Rb2Cd2PBi (P4mm)

Rb2Cd2PBi was built from Rb2Cd2AsBi (P4mm) by replacing As by P.

Method
We optimised the atoms and lattice with plane-wave r2SCAN in VASP, keeping the symmetry. We then ran the hybrid HSE06 (VASP) on the result. For comparison we relaxed it with PBEsol (VASP) and the machine-learned potential PET-MAD-S 1.6.

Computing times, on virtual CPUs of a shared Intel Xeon server
Method | k-points | One run
r2SCAN (VASP) | 9×9×5 | 3 min on 2 CPUs
PBEsol (VASP) | 9×9×5 | 2.5 min on 1 CPU
LAK (VASP) | 9×9×5 | 9.4 min on 1 CPU
MVS (VASP) | 9×9×5 | 5.2 min on 1 CPU
HSE06 (VASP) | 5×5×3 | 3.1 min on 16 CPUs
PET-MAD-S 1.6 | n/a | under 1 s on 1 CPU
One run is the wall time to compute the 6-atom cell from scratch, at fixed geometry with those k-points, plus any analysis of its bands, orbitals and charges, which differs between methods.

Spin-orbit coupling is left out of the properties listed below, though the crystal holds Bi. The formation energy's elemental references include orthorhombic P.

Structure
{"space_group": "P4mm (No. 99)", "abc_angstrom": [4.752, 4.752, 8.475], "angles": [90, 90, 90], "sites": [["P", "1b", 0.5, 0.5, 0.852], ["Rb", "1a", 0, 0, 0.9984], ["Rb", "1b", 0.5, 0.5, 0.2999], ["Cd", "2c", 0, 0.5, 0.6761], ["Bi", "1a", 0, 0, 0.4598]]}

Properties
Property | r2SCAN | HSE06 | PBEsol | PET-MAD-S 1.6
Band gap (eV) | 0.23 | 0.43 | 0.00 | n/a
Formation energy (eV/atom) | −0.401 | n/a | −0.291 | −0.427
Volume per atom (Å³) | 31.90 | n/a | 30.79 | 31.67
Bulk modulus (GPa) | 24 | n/a | 23 | 23
Shear modulus (GPa) | 13 | n/a | 13 | 14
Debye temperature from elasticity (K) | 162 | n/a | 161 | 168
Highest TO phonon at Γ (cm⁻¹) | n/a | n/a | 210 | 213

The r2SCAN gap is so narrow that the bands may be crossed or inverted. MVS in the program VASP disagrees on the band gap, giving 0.84 eV.

Stability
At 0 K, PBEsol finds no imaginary vibration at the zone centre.